Relaxed structures: Zn5S3Te2

A uniaxial stress strained Zn5S3Te2 along [010]. Positive strain is tensile. The atoms and the rest of the lattice relaxed, so that the only stress is the imposed one.

Zn5S3Te2 (C2), +1% uniaxial strain along [010], relaxed in PBEsol:
{"group": "C2", "cell": {"a": 12.529, "b": 5.692, "c": 8.866, "beta": 134.89}, "sites": [["S", "2b", 0, 0.1487, 0.5], ["S", "4c", 0.108, 0.6487, 0.3123], ["Te", "4c", 0.2001, 0.1511, 0.105], ["Zn", "2a", 0, 0.453, 0], ["Zn", "4c", 0.0757, 0.898, 0.7698], ["Zn", "4c", 0.1916, 0.3763, 0.5786]]}

Zn5S3Te2 (C2), +2% uniaxial strain along [010], relaxed in PBEsol:
{"group": "C2", "cell": {"a": 12.484, "b": 5.748, "c": 8.833, "beta": 134.88}, "sites": [["S", "2b", 0, 0.1485, 0.5], ["S", "4c", 0.1081, 0.6487, 0.3124], ["Te", "4c", 0.2002, 0.1512, 0.1052], ["Zn", "2a", 0, 0.4525, 0], ["Zn", "4c", 0.0755, 0.8981, 0.7699], ["Zn", "4c", 0.1916, 0.3765, 0.5786]]}

Zn5S3Te2 (C2), +3% uniaxial strain along [010], relaxed in PBEsol:
{"group": "C2", "cell": {"a": 12.44, "b": 5.804, "c": 8.801, "beta": 134.87}, "sites": [["S", "2b", 0, 0.1483, 0.5], ["S", "4c", 0.1083, 0.6487, 0.3125], ["Te", "4c", 0.2003, 0.1514, 0.1053], ["Zn", "2a", 0, 0.452, 0], ["Zn", "4c", 0.0754, 0.8982, 0.7699], ["Zn", "4c", 0.1915, 0.3766, 0.5786]]}

Zn5S3Te2 (C2), +3% uniaxial strain along [010], other dimensions held, relaxed in PBEsol:
{"group": "C2", "cell": {"a": 12.575, "b": 5.804, "c": 8.899, "beta": 134.89}, "sites": [["S", "2b", 0, 0.1483, 0.5], ["S", "4c", 0.1079, 0.6488, 0.312], ["Te", "4c", 0.2003, 0.1513, 0.1051], ["Zn", "2a", 0, 0.4514, 0], ["Zn", "4c", 0.0757, 0.8982, 0.77], ["Zn", "4c", 0.1919, 0.377, 0.579]]}
